Relaxed structures: Zr6RhSn

One point defect at a time was put into Zr6RhSn: Rh vacancy; Zr-on-Sn antisite. The perfect cell has 32 atoms. Its lattice was held, and the atoms relaxed.

A neutral Rh vacancy in Zr6RhSn (Pm-3), 32-atom cell, relaxed in r2SCAN:
{"group": "Im-3", "cell": {"a": 11.047}, "sites": [["Rh", "6b", 0, 0, 0.5], ["Sn", "8c", 0.25, 0.25, 0.25], ["Zr", "24g", 0, 0.2524, 0.3771], ["Zr", "24g", 0, 0.2602, 0.1215]]}

A neutral Rh vacancy in Zr6RhSn (Pm-3), 32-atom cell, relaxed in PBEsol:
{"group": "Im-3", "cell": {"a": 10.914}, "sites": [["Rh", "6b", 0, 0, 0.5], ["Sn", "8c", 0.25, 0.25, 0.25], ["Zr", "24g", 0, 0.2516, 0.3772], ["Zr", "24g", 0, 0.2586, 0.1221]]}

A neutral Rh vacancy in Zr6RhSn (Pm-3), 32-atom cell, relaxed in r2SCAN+SOC:
{"group": "Im-3", "cell": {"a": 11.048}, "sites": [["Rh", "6b", 0, 0, 0.5], ["Sn", "8c", 0.25, 0.25, 0.25], ["Zr", "24g", 0, 0.2523, 0.3771], ["Zr", "24g", 0, 0.2601, 0.1214]]}

A neutral Zr-on-Sn antisite in Zr6RhSn (Pm-3), 32-atom cell, relaxed in r2SCAN:
{"group": "Im-3", "cell": {"a": 11.047}, "sites": [["Rh", "8c", 0.25, 0.25, 0.25], ["Sn", "6b", 0, 0, 0.5], ["Zr", "2a", 0, 0, 0], ["Zr", "24g", 0, 0.1312, 0.2484], ["Zr", "24g", 0, 0.372, 0.2516]]}

A neutral Zr-on-Sn antisite in Zr6RhSn (Pm-3), 32-atom cell, relaxed in PBEsol:
{"group": "Im-3", "cell": {"a": 10.914}, "sites": [["Rh", "8c", 0.25, 0.25, 0.25], ["Sn", "6b", 0, 0, 0.5], ["Zr", "2a", 0, 0, 0], ["Zr", "24g", 0, 0.1303, 0.2487], ["Zr", "24g", 0, 0.3723, 0.2511]]}

A neutral Zr-on-Sn antisite in Zr6RhSn (Pm-3), 32-atom cell, relaxed in r2SCAN+SOC:
{"group": "Im-3", "cell": {"a": 11.048}, "sites": [["Rh", "8c", 0.25, 0.25, 0.25], ["Sn", "6b", 0, 0, 0.5], ["Zr", "2a", 0, 0, 0], ["Zr", "24g", 0, 0.1311, 0.2484], ["Zr", "24g", 0, 0.372, 0.2516]]}
